Relaxed structures: InGaSb2

Biaxial strain was applied to InGaSb2 in the (0001) plane. Positive strain is tensile. The atoms and the rest of the lattice relaxed, so that the only stress is the imposed one.

InGaSb2 (P3m1), -1% biaxial strain in the (0001) plane, relaxed in PBE (VASP):
{"group": "P3m1", "cell": {"a": 4.488, "c": 7.511}, "sites": [["Ga", "1a", 0, 0, 0.5005], ["In", "1c", "2/3", "1/3", 0.0038], ["Sb", "1a", 0, 0, 0.8598], ["Sb", "1c", "2/3", "1/3", 0.3857]]}

InGaSb2 (P3m1), -2% biaxial strain in the (0001) plane, relaxed in PBE (VASP):
{"group": "P3m1", "cell": {"a": 4.442, "c": 7.545}, "sites": [["Ga", "1a", 0, 0, 0.5013], ["In", "1c", "2/3", "1/3", 0.0052], ["Sb", "1a", 0, 0, 0.8584], ["Sb", "1c", "2/3", "1/3", 0.3849]]}

InGaSb2 (P3m1), -3% biaxial strain in the (0001) plane, relaxed in PBE (VASP):
{"group": "P3m1", "cell": {"a": 4.397, "c": 7.582}, "sites": [["Ga", "1a", 0, 0, 0.5022], ["In", "1c", "2/3", "1/3", 0.0067], ["Sb", "1a", 0, 0, 0.8569], ["Sb", "1c", "2/3", "1/3", 0.384]]}

InGaSb2 (P3m1), -3% biaxial strain in the (0001) plane, other dimensions held, relaxed in PBE (VASP):
{"group": "P3m1", "cell": {"a": 4.397, "c": 7.476}, "sites": [["Ga", "1a", 0, 0, 0.5011], ["In", "1c", "2/3", "1/3", 0.006], ["Sb", "1a", 0, 0, 0.8577], ["Sb", "1c", "2/3", "1/3", 0.385]]}
